Crystal record: GaSc4N5 (Imm2)

GaSc4N5 was built from GaAl4N5 (Imm2; itself made from AlN by substitution) by replacing Al by Sc.

How was it computed?
Our DFT code relaxed the cell in r2SCAN, with our DFT code's soft PAW datasets, plane waves to 500 eV, Gaussian smearing of 0.02 eV. That geometry also served for the hybrid HSE06 (our DFT code). A copy was also relaxed with PBEsol (our DFT code).

Computing times, on virtual CPUs of a shared AMD EPYC server
Method | k-points | One run
r2SCAN (our DFT code) | 7×7×7 | 70 s on 1 CPU
PBEsol (our DFT code) | 7×7×7 | 45 s on 1 CPU
mBEEF (VASP) | 7×7×7 | not given
HSE06 (our DFT code) | 4×4×4 | 65 s on 1 CPU
M06-SX (VASP) | 4×4×4 | not given
HSE06+BSE (VASP) | 7×7×7 | not given
One run is the wall time to compute the 10-atom cell from scratch, at fixed geometry with those k-points, plus any analysis of its bands, orbitals and charges, which differs between methods. The time of a method with +BSE in its name includes its semilocal bands and screening, but not the run whose gap it borrows.

Where are the atoms?
data_GaSc4N5
_symmetry_space_group_name_H-M 'Imm2'
_symmetry_Int_Tables_number 44
_cell_length_a 3.39
_cell_length_b 17.026
_cell_length_c 4.787
_cell_angle_alpha 90
_cell_angle_beta 90
_cell_angle_gamma 90
loop_
_atom_site_label
_atom_site_fract_x
_atom_site_fract_y
_atom_site_fract_z
N1 0 0.095 0.2448
N2 0 0.3002 0.2412
N3 0 0.5 0.2764
Sc1 0 0.4031 0.0013
Sc2 0 0.1977 0.9966
Ga1 0 0 0.0059

Sc has 4 N at 2.09 to 2.11 Å; Ga has 4 N at 1.98 to 2.02 Å.

What does the calculation predict?
Property | Method and value
Band gap (eV) | r2SCAN gives 2.89, HSE06 gives 3.65, PBEsol gives 2.43
Formation energy (eV/atom) | r2SCAN gives −1.570, PBEsol gives −1.436
Volume per atom (Å³) | r2SCAN gives 13.82, PBEsol gives 13.61
Mean static permittivity | r2SCAN gives 12.1, PBEsol gives 12.8
Bulk modulus (GPa) | PBEsol gives 153
Harmonic-mean hole mass (m_e) | r2SCAN gives 2.50, PBEsol gives 2.38

In r2SCAN the gap is indirect; the valence edge is mainly N p; the conduction edge is mainly Sc d. Excitons were added by the Bethe-Salpeter equation (HSE06+BSE, in VASP), on r2SCAN bands moved rigidly to the gap of HSE06. In tests, such excitons' binding energies lay 10 to 90% above those of published calculations. The ions are held still. In a polar crystal their screening weakens the real binding, at times severalfold if it is well under 1 eV. The equation's k-mesh and limited bands can put its refractive index 5% off, or 10% near the absorption edge. HSE06's gap is often 1 to 3 eV too narrow in a wide-gap crystal, and about 1 eV in a thin film, which puts the excitons too low by as much, and an index up to 15% too high. In HSE06+BSE, the lowest direct exciton's binding energy is 0.35 eV and the mean refractive index at 589 nm is 2.57. The binding energy counts from the smallest direct gap, and that exciton is dark or weak.

What is known of its stability?
At 0 K, r2SCAN finds no imaginary vibration at the zone centre.